Computed properties of InAl2GaP3Sb (Pm)

InAl2GaP3Sb was built from InGa3P3Sb (Pm; itself made from GaP by substitution) by replacing 66.7% of the Ga by Al in an ordered pattern.

VASP relaxed the cell in r2SCAN, with PBE PAW potentials (Al, P, Ga_d, In_d, Sb), a 450 eV cutoff, Gaussian smearing of 0.02 eV. A copy was also relaxed with the hybrid HSE06 (VASP) and PBEsol (VASP).

Computing times, on virtual CPUs of a shared Intel Xeon server
Method | k-points | One run
r2SCAN (VASP) | 4×6×4 | 3.4 min on 1 CPU
PBEsol (VASP) | 4×6×4 | 98 s on 1 CPU
HSE06 (VASP) | 2×4×2 | 2.4 min on 8 CPUs
One run is the wall time to compute the 8-atom cell from scratch, at fixed geometry with those k-points, plus any analysis of its bands, orbitals and charges, which differs between methods. Semilocal runs correct the energies, forces and stresses of HSE06 (VASP) for a coarse k-mesh, and a single run's time leaves them out.

Spin-orbit coupling is left out of the properties listed below, though the crystal holds Sb. The formation energy's elemental references include orthorhombic P. The HSE06 k-mesh is coarse, which can put its gap about 0.05 eV off.

Monoclinic, Pm (No. 6), with a = 7.025 Å, b = 4.068 Å, c = 7.053 Å, β = 109.5°
P 1a (0.376, 0, 0.124), 1a (0.866, 0, 0.639), 1b (0.871, 1/2, 0.111)
Al 1a (0.998, 0, 0.002), 1a (0.514, 0, 0.482)
Ga 1b (0.508, 1/2, 0.018)
In 1b (0.980, 1/2, 0.494)
Sb 1b (0.388, 1/2, 0.629)

Property | r2SCAN | HSE06 | PBEsol
Band gap (eV) | 0.64 | 1.04 | 0.25
Formation energy (eV/atom) | −0.419 | −0.409 | −0.275
Volume per atom (Å³) | 23.75 | 23.71 | 23.57
Bulk modulus (GPa) | 72 | n/a | 69

In r2SCAN the gap is direct; the valence edge is mainly Sb p and P p; the conduction edge is mainly Ga s and P s. The hybrid LC-ωPBE in the program VASP has no result, as it failed a test of convergence. The tight-binding model GFN1-xTB has no result, as it failed a test of convergence.

At 0 K, PBEsol finds no imaginary vibration at the zone centre.